Crystal record: TaVTi2Se8 (P-1)

TaVTi2Se8 was modelled from TaSnSe4 (C2/m) by replacing 50% of the Ta by V in an ordered pattern, then replacing Sn by Ti.

Method
Our DFT code relaxed the cell in r2SCAN+rVV10, with our DFT code's soft PAW datasets, plane waves to 500 eV, Gaussian smearing of 0.1 eV. That geometry also served for the hybrid HSE06 (our DFT code). A copy was also relaxed with rVV10 (our DFT code).

Computing times, on virtual CPUs of a shared AMD EPYC server
Method | k-points | One run
r2SCAN+rVV10 (our DFT code) | 6×5×5 | 1.8 min on 6 CPUs
rVV10 (our DFT code) | 6×5×5 | 3.5 min on 2 CPUs
r2SCAN (our DFT code) | 6×5×5 | 3.3 min on 2 CPUs
SCAN+rVV10 (VASP) | 6×5×5 | not given
HISS (our DFT code) | 3×3×3 | 6.7 min on 4 CPUs
HSE06 (our DFT code) | 6×5×5 | 4 min on 16 CPUs
PBEsol+DMFT (w2dynamics) | 6×6×6 | not given
One run is the wall time to compute the 12-atom cell from scratch, at fixed geometry with those k-points, plus any analysis of its bands, orbitals and charges, which differs between methods. DMFT's k-points and times are for primitive cells, which can have fewer atoms, and one run covers its bands and all the iterations of its loop.

r2SCAN+rVV10 tends to overstate a metal's moments. HSE06 tends to make a metal's bands too wide and its moments too large, so a GGA is often nearer to measurement. The density of states is a broadened average over interpolated bands, and can be 20% or more from the value at the Fermi level itself. Bulk TaVTi2Se8 was computed with parallel spins. At its relaxed geometry under rVV10, the lower of two antiparallel starts ends within 15 meV per magnetic atom, so the true order is left open. That test may not hold for r2SCAN+rVV10, which finds much larger moments.

Structure
data_TaVTi2Se8
_symmetry_space_group_name_H-M 'P-1'
_symmetry_Int_Tables_number 2
_cell_length_a 7.041
_cell_length_b 7.046
_cell_length_c 7.061
_cell_angle_alpha 75.78
_cell_angle_beta 60.18
_cell_angle_gamma 60.13
loop_
_atom_site_label
_atom_site_fract_x
_atom_site_fract_y
_atom_site_fract_z
Se1 0.0384 0.1683 0.2527
Se2 0.5425 0.6648 0.2521
Se3 0.5404 0.1683 0.2548
Se4 0.0423 0.6667 0.2479
Ti1 0 0 0
Ti2 0.5 0.5 0
V1 0 0.5 0
Ta1 0.5 0 0

Properties
Method | Formation energy (eV/atom) | Spin moment per atom (μB) | Volume per atom (Å³) | Density of states within 0.4 eV of E_F (states/eV per atom)
r2SCAN+rVV10 | −1.106 | 0.17 | 21.96 | 0.40
HSE06 | n/a | 0.17 | n/a | 0.14
rVV10 | −0.881 | 0.13 | 22.35 | 0.53

It has no band gap in r2SCAN+rVV10, and the states at the Fermi level are mainly V d, Se p and Ti d. It has none in HSE06 either. Dynamical mean-field theory (PBEsol+DMFT in w2dynamics; U = 3.7 eV and J = 0.57 eV on Ti d; U = 4.9 eV and J = 0.64 eV on V d; a static U of 3 eV on Se p) describes the paramagnet at 600 K. Such results depend on U and J, and some true Mott insulators stay metals. The paramagnet is a metal whose quasiparticles are damped, so its mass enhancement is rough. It has a mass enhancement of 2.2 and unscreened d moments of up to 1.6 μB.